Relaxed structures: Hf3Zr2N5

One point defect at a time was put into Hf3Zr2N5: Hf vacancy (site 1 of 2); O interstitial. The perfect cell has 40 atoms. Its lattice was held, and the atoms relaxed.

Hf3Zr2N5 (R-3m), relaxed in r2SCAN:
{"group": "R-3m", "cell": {"a": 3.211, "c": 39.599}, "sites": [["Hf", "3b", 0, 0, 0.5], ["Hf", "6c", 0, 0, 0.2997], ["N", "3a", 0, 0, 0], ["N", "6c", 0, 0, 0.1986], ["N", "6c", 0, 0, 0.3981], ["Zr", "6c", 0, 0, 0.0996]]}

A neutral Hf vacancy (site 1 of 2) in Hf3Zr2N5 (R-3m), 40-atom cell, relaxed in r2SCAN:
{"group": "C2/m", "cell": {"a": 11.124, "b": 6.423, "c": 13.711, "beta": 105.69}, "sites": [["Hf", "2c", 0, 0, 0.5], ["Hf", "4f", 0.25, 0.25, 0.5], ["Hf", "4i", 0.2, 0.5, 0.1003], ["Hf", "4i", 0.2008, 0, 0.1013], ["Hf", "8j", 0.0499, 0.2508, 0.8987], ["N", "2a", 0, 0, 0], ["N", "2b", 0, 0.5, 0], ["N", "4e", 0.25, 0.25, 0], ["N", "4i", 0.1014, 0.5, 0.8039], ["N", "4i", 0.1033, 0, 0.8031], ["N", "4i", 0.1985, 0, 0.5955], ["N", "4i", 0.209, 0.5, 0.6011], ["N", "8j", 0.0539, 0.237, 0.3988], ["N", "8j", 0.1501, 0.2532, 0.1968], ["Zr", "4i", 0.0974, 0.5, 0.3038], ["Zr", "4i", 0.098, 0, 0.2939], ["Zr", "8j", 0.1467, 0.2558, 0.6962]]}

A neutral Hf vacancy (site 1 of 2) in Hf3Zr2N5 (R-3m), 40-atom cell, relaxed in PBEsol:
{"group": "C2/m", "cell": {"a": 11.059, "b": 6.385, "c": 13.612, "beta": 105.71}, "sites": [["Hf", "2c", 0, 0, 0.5], ["Hf", "4f", 0.25, 0.25, 0.5], ["Hf", "4i", 0.2, 0.5, 0.1004], ["Hf", "4i", 0.2006, 0, 0.1008], ["Hf", "8j", 0.05, 0.2508, 0.8991], ["N", "2a", 0, 0, 0], ["N", "2b", 0, 0.5, 0], ["N", "4e", 0.25, 0.25, 0], ["N", "4i", 0.1009, 0.5, 0.8026], ["N", "4i", 0.1026, 0, 0.8024], ["N", "4i", 0.1987, 0, 0.5962], ["N", "4i", 0.2079, 0.5, 0.6011], ["N", "8j", 0.0534, 0.2386, 0.3988], ["N", "8j", 0.1501, 0.2527, 0.1976], ["Zr", "4i", 0.0981, 0.5, 0.3038], ["Zr", "4i", 0.0982, 0, 0.2944], ["Zr", "8j", 0.1471, 0.2547, 0.6963]]}

A neutral O interstitial in Hf3Zr2N5 (R-3m), 40-atom cell, relaxed in r2SCAN:
41
Lattice="3.2113 -5.5621 0 -6.4226 0 0 -3.2113 1.854 -13.1997" pbc="T T T"
Hf -4.838 -2.793 -11.903
Hf -1.585 -2.793 -11.904
Hf -6.422 0 -11.929
Hf -3.211 0.024 -11.903
N -3.211 -1.854 -10.906
N -6.424 -1.818 -10.628
N -7.996 0.908 -10.63
N -4.849 0.91 -10.628
Zr -3.213 -3.732 -9.286
Zr -4.838 -0.915 -9.284
Zr -1.586 -0.914 -9.286
Zr 0.001 -3.708 -9.241
O -3.211 -1.854 -8.609
N -6.422 0 -7.918
N -5.008 -2.892 -7.75
N -1.415 -2.891 -7.751
N -3.211 0.221 -7.75
Hf -3.212 -1.854 -6.59
Hf -1.597 -4.63 -6.543
Hf 1.598 -4.631 -6.543
Hf 0 -1.864 -6.543
N -3.211 -3.679 -5.316
N -0.001 -3.708 -5.267
N -4.793 -0.941 -5.316
N -1.63 -0.942 -5.316
Zr -4.798 -2.77 -3.919
Zr -1.624 -2.77 -3.918
Zr -6.421 -0.001 -3.922
Zr -3.211 -0.022 -3.919
N -1.591 -4.627 -2.569
N 1.592 -4.627 -2.571
N 0 -1.871 -2.569
N -3.21 -1.855 -2.543
Hf -3.212 -3.711 -1.353
Hf -4.82 -0.925 -1.353
Hf -1.603 -0.925 -1.353
Hf 0 -3.708 -1.326
N -0.001 -5.557 -0.025
N -1.601 -2.784 -0.025
N 1.601 -2.782 -0.025
N -6.422 0 -0.041

A neutral O interstitial in Hf3Zr2N5 (R-3m), 40-atom cell, relaxed in PBEsol:
41
Lattice="3.1926 -5.5296 -0.0001 -6.3851 0.0001 0.0001 -3.1923 1.8431 -13.1033" pbc="T T T"
Hf -4.805 -2.775 -11.824
Hf -1.579 -2.775 -11.826
Hf -6.384 0 -11.838
Hf -3.192 0.019 -11.824
N -3.192 -1.844 -10.795
N -6.386 -1.818 -10.54
N -7.959 0.909 -10.541
N -4.81 0.91 -10.54
Zr -3.193 -3.716 -9.214
Zr 0.001 -3.687 -9.172
Zr -4.815 -0.906 -9.212
Zr -1.571 -0.906 -9.214
O -3.193 -1.843 -8.534
N -6.385 0 -7.86
N -4.976 -2.873 -7.715
N -1.409 -2.873 -7.716
N -3.192 0.217 -7.715
Hf -1.59 -4.605 -6.499
Hf 1.591 -4.605 -6.5
Hf -3.194 -1.843 -6.524
Hf 0 -1.85 -6.499
N -3.192 -3.66 -5.261
N -4.768 -0.933 -5.26
N -1.618 -0.935 -5.261
N -0.001 -3.686 -5.229
Zr -4.778 -2.759 -3.894
Zr -1.606 -2.759 -3.893
Zr -6.384 0 -3.899
Zr -3.192 -0.012 -3.894
N -1.588 -4.603 -2.566
N 1.589 -4.604 -2.567
N 0 -1.852 -2.566
N -3.192 -1.843 -2.546
Hf -3.193 -3.689 -1.336
Hf 0 -3.686 -1.319
Hf -4.792 -0.92 -1.335
Hf -1.594 -0.92 -1.336
N -0.001 -5.525 -0.025
N -1.592 -2.767 -0.025
N 1.592 -2.766 -0.025
N -6.385 0 -0.038
